Relaxed structures: Pt2Sn3

In Pt2Sn3, one Sn atom in 18 was replaced by Pb or Bi. All runs used one cell of 30 atoms, in which the atoms and the lattice relaxed.

Pt2Sn3 (R-3c), relaxed in HSE06:
{"group": "R-3c", "cell": {"a": 6.79, "c": 17.1}, "sites": [["Pt", "12c", 0, 0, 0.166], ["Sn", "18e", 0, 0.3422, 0.75]]}

Pb substituting for Sn in Pt2Sn3 (R-3c), 1 in 18, relaxed in r2SCAN:
{"group": "C2", "cell": {"a": 11.849, "b": 6.837, "c": 17.081, "beta": 90.1}, "sites": [["Pb", "2b", 0, 0.3197, 0.5], ["Pt", "4c", 0.0006, 0.6664, 0.0843], ["Pt", "4c", 0.0012, 0.6747, 0.4139], ["Pt", "4c", 0.1664, 0.1677, 0.9186], ["Pt", "4c", 0.1664, 0.1671, 0.7495], ["Pt", "4c", 0.168, 0.1672, 0.2471], ["Pt", "4c", 0.1734, 0.1579, 0.4147], ["Sn", "2a", 0, 0.0075, 0], ["Sn", "4c", 0.0021, 0.9974, 0.6695], ["Sn", "4c", 0.0044, 0.337, 0.166], ["Sn", "4c", 0.1581, 0.4986, 0.6697], ["Sn", "4c", 0.1633, 0.8368, 0.1659], ["Sn", "4c", 0.1658, 0.8268, 0.8343], ["Sn", "4c", 0.1684, 0.5064, 0.3341], ["Sn", "4c", 0.1708, 0.4975, 0.9998], ["Sn", "4c", 0.1709, 0.8349, 0.5004]]}

Pb substituting for Sn in Pt2Sn3 (R-3c), 1 in 18, relaxed in PBEsol:
{"group": "C2", "cell": {"a": 11.777, "b": 6.796, "c": 17.013, "beta": 90.08}, "sites": [["Pb", "2b", 0, 0.3165, 0.5], ["Pt", "4c", 0.0006, 0.6664, 0.0832], ["Pt", "4c", 0.001, 0.6744, 0.4154], ["Pt", "4c", 0.1663, 0.1677, 0.9174], ["Pt", "4c", 0.1667, 0.1669, 0.7506], ["Pt", "4c", 0.1679, 0.1673, 0.2483], ["Pt", "4c", 0.1731, 0.1581, 0.4137], ["Sn", "2a", 0, 0.0103, 0], ["Sn", "4c", 0.0036, 0.996, 0.6693], ["Sn", "4c", 0.0057, 0.3385, 0.1661], ["Sn", "4c", 0.1566, 0.4972, 0.6698], ["Sn", "4c", 0.1618, 0.8384, 0.166], ["Sn", "4c", 0.1659, 0.8239, 0.8343], ["Sn", "4c", 0.1682, 0.5092, 0.3342], ["Sn", "4c", 0.1723, 0.4962, 0.9997], ["Sn", "4c", 0.1725, 0.8364, 0.5003]]}

Pb substituting for Sn in Pt2Sn3 (R-3c), 1 in 18, relaxed in HSE06:
{"group": "C2", "cell": {"a": 11.787, "b": 6.79, "c": 17.156, "beta": 90.02}, "sites": [["Pb", "2b", 0, 0.3192, 0.5], ["Pt", "4c", 0.0005, 0.6658, 0.0835], ["Pt", "4c", 0.0011, 0.6755, 0.4147], ["Pt", "4c", 0.1664, 0.1683, 0.9179], ["Pt", "4c", 0.1667, 0.1679, 0.7502], ["Pt", "4c", 0.1679, 0.1666, 0.2479], ["Pt", "4c", 0.1727, 0.1571, 0.4141], ["Sn", "2a", 0, 0.0085, 0], ["Sn", "4c", 0.0033, 0.9973, 0.6697], ["Sn", "4c", 0.0051, 0.3371, 0.1662], ["Sn", "4c", 0.1574, 0.4987, 0.6695], ["Sn", "4c", 0.1623, 0.837, 0.1658], ["Sn", "4c", 0.1658, 0.8257, 0.8343], ["Sn", "4c", 0.1683, 0.5074, 0.3341], ["Sn", "4c", 0.1717, 0.4974, 0.9999], ["Sn", "4c", 0.1722, 0.8343, 0.5004]]}

Bi substituting for Sn in Pt2Sn3 (R-3c), 1 in 18, relaxed in r2SCAN:
{"group": "C2", "cell": {"a": 11.852, "b": 6.856, "c": 17.046, "beta": 90.03}, "sites": [["Bi", "2b", 0, 0.6779, 0.5], ["Pt", "4c", 0.0003, 0.3325, 0.9156], ["Pt", "4c", 0.0007, 0.326, 0.4133], ["Pt", "4c", 0.1661, 0.8323, 0.7528], ["Pt", "4c", 0.1665, 0.8332, 0.2503], ["Pt", "4c", 0.1667, 0.8325, 0.0813], ["Pt", "4c", 0.1743, 0.8422, 0.5848], ["Sn", "2a", 0, 0.9924, 0], ["Sn", "4c", 0.0032, 0.0034, 0.3309], ["Sn", "4c", 0.0036, 0.6618, 0.8345], ["Sn", "4c", 0.1594, 0.5038, 0.3302], ["Sn", "4c", 0.163, 0.1625, 0.834], ["Sn", "4c", 0.1671, 0.1729, 0.1655], ["Sn", "4c", 0.1681, 0.4939, 0.6664], ["Sn", "4c", 0.1707, 0.5021, 0.0006], ["Sn", "4c", 0.171, 0.1659, 0.5006]]}

Bi substituting for Sn in Pt2Sn3 (R-3c), 1 in 18, relaxed in PBEsol:
{"group": "C2", "cell": {"a": 11.775, "b": 6.821, "c": 16.968, "beta": 90.06}, "sites": [["Bi", "2b", 0, 0.6806, 0.5], ["Pt", "4c", 0.0005, 0.3327, 0.9166], ["Pt", "4c", 0.001, 0.3261, 0.4148], ["Pt", "4c", 0.1662, 0.8321, 0.7518], ["Pt", "4c", 0.1667, 0.8334, 0.2494], ["Pt", "4c", 0.1668, 0.8327, 0.0824], ["Pt", "4c", 0.1742, 0.842, 0.5858], ["Sn", "2a", 0, 0.9901, 0], ["Sn", "4c", 0.0046, 0.0045, 0.3311], ["Sn", "4c", 0.005, 0.6608, 0.8345], ["Sn", "4c", 0.1576, 0.5044, 0.3297], ["Sn", "4c", 0.1615, 0.1611, 0.8338], ["Sn", "4c", 0.167, 0.1755, 0.1655], ["Sn", "4c", 0.1679, 0.4913, 0.6662], ["Sn", "4c", 0.1721, 0.5035, 0.0008], ["Sn", "4c", 0.1727, 0.1645, 0.5009]]}

Bi substituting for Sn in Pt2Sn3 (R-3c), 1 in 18, relaxed in HSE06:
{"group": "C2", "cell": {"a": 11.784, "b": 6.822, "c": 17.077, "beta": 90.11}, "sites": [["Bi", "2b", 0, 0.6776, 0.5], ["Pt", "4c", 0.0003, 0.3328, 0.9161], ["Pt", "4c", 0.0012, 0.3258, 0.4142], ["Pt", "4c", 0.1658, 0.8328, 0.7521], ["Pt", "4c", 0.1665, 0.8324, 0.2499], ["Pt", "4c", 0.167, 0.8323, 0.0819], ["Pt", "4c", 0.1735, 0.8421, 0.5851], ["Sn", "2a", 0, 0.9917, 0], ["Sn", "4c", 0.0042, 0.6614, 0.8345], ["Sn", "4c", 0.0042, 0.0048, 0.3307], ["Sn", "4c", 0.1592, 0.5044, 0.3306], ["Sn", "4c", 0.162, 0.1621, 0.8338], ["Sn", "4c", 0.1672, 0.1736, 0.1657], ["Sn", "4c", 0.1678, 0.4929, 0.6664], ["Sn", "4c", 0.1713, 0.5026, 0.0006], ["Sn", "4c", 0.1724, 0.1654, 0.5008]]}
